Relaxed structures: Ir3Ni3GeSi2

Biaxial strain was applied to Ir3Ni3GeSi2 in the (0001) plane. Positive strain is tensile. The atoms and the rest of the lattice relaxed, so that the only stress is the imposed one.

Ir3Ni3GeSi2 (P-6), -0.75% biaxial strain in the (0001) plane, relaxed in PBE (VASP):
{"group": "P-6", "cell": {"a": 5.963, "c": 3.725}, "sites": [["Ge", "1a", 0, 0, 0], ["Ir", "3k", 0.0808, 0.7284, 0.5], ["Ni", "3j", 0.421, 0.0852, 0], ["Si", "1c", "1/3", "2/3", 0], ["Si", "1f", "2/3", "1/3", 0.5]]}

Ir3Ni3GeSi2 (P-6), -1.5% biaxial strain in the (0001) plane, relaxed in PBE (VASP):
{"group": "P-6", "cell": {"a": 5.918, "c": 3.757}, "sites": [["Ge", "1a", 0, 0, 0], ["Ir", "3k", 0.0815, 0.7315, 0.5], ["Ni", "3j", 0.4223, 0.0849, 0], ["Si", "1c", "1/3", "2/3", 0], ["Si", "1f", "2/3", "1/3", 0.5]]}

Ir3Ni3GeSi2 (P-6), -2.25% biaxial strain in the (0001) plane, relaxed in PBE (VASP):
{"group": "P-6", "cell": {"a": 5.873, "c": 3.791}, "sites": [["Ge", "1a", 0, 0, 0], ["Ir", "3k", 0.0826, 0.7346, 0.5], ["Ni", "3j", 0.4235, 0.0847, 0], ["Si", "1c", "1/3", "2/3", 0], ["Si", "1f", "2/3", "1/3", 0.5]]}

Ir3Ni3GeSi2 (P-6), -2.25% biaxial strain in the (0001) plane, other dimensions held, relaxed in PBE (VASP):
{"group": "P-6", "cell": {"a": 5.873, "c": 3.692}, "sites": [["Ge", "1a", 0, 0, 0], ["Ir", "3k", 0.0816, 0.7329, 0.5], ["Ni", "3j", 0.4227, 0.0853, 0], ["Si", "1c", "1/3", "2/3", 0], ["Si", "1f", "2/3", "1/3", 0.5]]}
